Crystal record: Ta2Pd3 (I4/mmm)

The starting structure is a calculated one from the Alexandria database (agm005531058).

Our DFT code relaxed the cell in r2SCAN, with our DFT code's soft PAW datasets, plane waves to 500 eV, Gaussian smearing of 0.1 eV. That geometry also served for the hybrid HSE06 (our DFT code). A copy was also relaxed with PBEsol (our DFT code) and the machine-learned potential SevenNet-l3i5.

Computing times, on virtual CPUs of a shared AMD EPYC server
Method | k-points | One run
r2SCAN (our DFT code) | 13×13×13 | 72 s on 1 CPU
r2SCAN (VASP) | 13×13×13 | not given
PBEsol (our DFT code) | 13×13×13 | 49 s on 1 CPU
r2SCAN+SOC (our DFT code) | 13×13×13 | 83 s on 2 CPUs
TM (VASP) | 13×13×13 | not given
HSE06 (our DFT code) | 12×12×12 | 35 s on 16 CPUs
HSEsol (our DFT code) | 12×12×12 | 35 s on 16 CPUs
SevenNet-l3i5 | n/a | under 1 s on 1 CPU
One run is the wall time to compute the 5-atom cell from scratch, at fixed geometry with those k-points, plus any analysis of its bands, orbitals and charges, which differs between methods.

HSE06 tends to make a metal's bands too wide and its moments too large, so a GGA is often nearer to measurement. The density of states is a broadened average over interpolated bands, and can be 20% or more from the value at the Fermi level itself.

The crystal is tetragonal, I4/mmm (No. 139), with a = 2.821 Å, c = 19.928 Å. Its sites are Pd 2a (0, 0, 0), 4e (0, 0, 0.1987); Ta 4e (0, 0, 0.3982).

At 0 K, PBEsol finds no imaginary vibration at the zone centre.

Property | r2SCAN | HSE06 | PBEsol | SevenNet-l3i5
Formation energy (eV/atom) | −0.314 | n/a | −0.345 | −0.257
Volume per atom (Å³) | 15.86 | n/a | 15.56 | 16.27
Bulk modulus (GPa) | n/a | n/a | 217 | 180
Density of states at E_F (states/eV per atom) | 0.64 | 0.46 | 0.66 | n/a
Shear modulus (GPa) | n/a | n/a | 81 | 38
Debye temperature from elasticity (K) | n/a | n/a | 316 | 220
Highest phonon at Γ (cm⁻¹) | n/a | n/a | 202 | 183

It has no band gap in r2SCAN, and the states at the Fermi level are mainly Ta d and Pd d. It has none in HSE06 or HSEsol either. The force field EAM has no result, as it relaxes the parent to another structure.